Relaxed structures: SrMgGaGe2

In SrMgGaGe2, every Mg atom was replaced by Al, Zn or Ag. Each began in the structure of SrMgGaGe2, and the atoms and the lattice relaxed within its symmetry.

SrMgGaGe2 (I-4m2), relaxed in optB86b-vdW (VASP):
{"group": "I-4m2", "cell": {"a": 4.329, "c": 12.071}, "sites": [["Ga", "2c", 0, 0.5, 0.25], ["Ge", "4e", 0, 0, 0.3877], ["Mg", "2d", 0, 0.5, 0.75], ["Sr", "2a", 0, 0, 0]]}

SrMgGaGe2 (I-4m2), relaxed in OFR2 (VASP):
{"group": "I-4m2", "cell": {"a": 4.295, "c": 11.85}, "sites": [["Ga", "2c", 0, 0.5, 0.25], ["Ge", "4e", 0, 0, 0.3867], ["Mg", "2d", 0, 0.5, 0.75], ["Sr", "2a", 0, 0, 0]]}

SrMgGaGe2 (I-4m2), relaxed in HSE06 (our DFT code):
{"group": "I-4m2", "cell": {"a": 4.377, "c": 11.77}, "sites": [["Ga", "2c", 0, 0.5, 0.25], ["Ge", "4e", 0, 0, 0.3862], ["Mg", "2d", 0, 0.5, 0.75], ["Sr", "2a", 0, 0, 0]]}

SrAlGaGe2 (I-4m2), relaxed in optB86b-vdW (VASP):
{"group": "I-4m2", "cell": {"a": 4.252, "c": 12.328}, "sites": [["Al", "2d", 0, 0.5, 0.75], ["Ga", "2c", 0, 0.5, 0.25], ["Ge", "4e", 0, 0, 0.3783], ["Sr", "2a", 0, 0, 0]]}

SrAlGaGe2 (I-4m2), relaxed in r2SCAN (our DFT code) (doubtful: it relaxed to a cell whose proportions differ from the given one's by over 8%):
{"group": "I-4m2", "cell": {"a": 4.118, "c": 13.233}, "sites": [["Al", "2d", 0, 0.5, 0.75], ["Ga", "2c", 0, 0.5, 0.25], ["Ge", "4e", 0, 0, 0.3696], ["Sr", "2a", 0, 0, 0]]}

SrAlGaGe2 (I-4m2), relaxed in HSE06 (our DFT code):
{"group": "I-4m2", "cell": {"a": 4.189, "c": 12.766}, "sites": [["Al", "2d", 0, 0.5, 0.75], ["Ga", "2c", 0, 0.5, 0.25], ["Ge", "4e", 0, 0, 0.3723], ["Sr", "2a", 0, 0, 0]]}

SrZnGaGe2 (I-4m2), relaxed in optB86b-vdW (VASP):
{"group": "I-4m2", "cell": {"a": 4.606, "c": 10.198}, "sites": [["Ga", "2c", 0, 0.5, 0.25], ["Ge", "4e", 0, 0, 0.3738], ["Sr", "2a", 0, 0, 0], ["Zn", "2d", 0, 0.5, 0.75]]}

SrZnGaGe2 (I-4m2), relaxed in r2SCAN (our DFT code):
{"group": "I-4m2", "cell": {"a": 4.578, "c": 10.131}, "sites": [["Ga", "2c", 0, 0.5, 0.25], ["Ge", "4e", 0, 0, 0.3741], ["Sr", "2a", 0, 0, 0], ["Zn", "2d", 0, 0.5, 0.75]]}

SrZnGaGe2 (I-4m2), relaxed in HSE06 (our DFT code):
{"group": "I-4m2", "cell": {"a": 4.588, "c": 10.239}, "sites": [["Ga", "2c", 0, 0.5, 0.25], ["Ge", "4e", 0, 0, 0.3755], ["Sr", "2a", 0, 0, 0], ["Zn", "2d", 0, 0.5, 0.75]]}

SrAgGaGe2 (I-4m2), unstable to distortion according to a learned potential, relaxed in optB86b-vdW (VASP):
{"group": "I-4m2", "cell": {"a": 4.518, "c": 10.733}, "sites": [["Ag", "2d", 0, 0.5, 0.75], ["Ga", "2c", 0, 0.5, 0.25], ["Ge", "4e", 0, 0, 0.3828], ["Sr", "2a", 0, 0, 0]]}

SrAgGaGe2 (I-4m2), unstable to distortion according to a learned potential, relaxed in r2SCAN (our DFT code):
{"group": "I-4m2", "cell": {"a": 4.511, "c": 10.642}, "sites": [["Ag", "2d", 0, 0.5, 0.75], ["Ga", "2c", 0, 0.5, 0.25], ["Ge", "4e", 0, 0, 0.3834], ["Sr", "2a", 0, 0, 0]]}

SrAgGaGe2 (I-4m2), unstable to distortion according to a learned potential, relaxed in OFR2 (VASP):
{"group": "I-4m2", "cell": {"a": 4.476, "c": 10.564}, "sites": [["Ag", "2d", 0, 0.5, 0.75], ["Ga", "2c", 0, 0.5, 0.25], ["Ge", "4e", 0, 0, 0.3831], ["Sr", "2a", 0, 0, 0]]}

SrAgGaGe2 (I-4m2), unstable to distortion according to a learned potential, relaxed in HSE06 (our DFT code):
{"group": "I-4m2", "cell": {"a": 4.53, "c": 10.672}, "sites": [["Ag", "2d", 0, 0.5, 0.75], ["Ga", "2c", 0, 0.5, 0.25], ["Ge", "4e", 0, 0, 0.3834], ["Sr", "2a", 0, 0, 0]]}

SrZnGaGe2 (I-4m2), held on the lattice of SrMgGaGe2, relaxed in PBEsol (our DFT code):
{"group": "I-4m2", "cell": {"a": 4.308, "c": 11.829}, "sites": [["Ga", "2c", 0, 0.5, 0.25], ["Ge", "4e", 0, 0, 0.3805], ["Sr", "2a", 0, 0, 0], ["Zn", "2d", 0, 0.5, 0.75]]}

SrZnGaGe2 (I-4m2), held on the lattice of SrMgGaGe2, relaxed in optB86b-vdW (VASP):
{"group": "I-4m2", "cell": {"a": 4.33, "c": 12.067}, "sites": [["Ga", "2c", 0, 0.5, 0.25], ["Ge", "4e", 0, 0, 0.3812], ["Sr", "2a", 0, 0, 0], ["Zn", "2d", 0, 0.5, 0.75]]}

SrZnGaGe2 (I-4m2), held on the lattice of SrMgGaGe2, relaxed in r2SCAN (our DFT code):
{"group": "I-4m2", "cell": {"a": 4.326, "c": 11.963}, "sites": [["Ga", "2c", 0, 0.5, 0.25], ["Ge", "4e", 0, 0, 0.3776], ["Sr", "2a", 0, 0, 0], ["Zn", "2d", 0, 0.5, 0.75]]}

SrZnGaGe2 (I-4m2), held on the lattice of SrMgGaGe2, relaxed in HSE06 (our DFT code):
{"group": "I-4m2", "cell": {"a": 4.377, "c": 11.772}, "sites": [["Ga", "2c", 0, 0.5, 0.25], ["Ge", "4e", 0, 0, 0.3803], ["Sr", "2a", 0, 0, 0], ["Zn", "2d", 0, 0.5, 0.75]]}
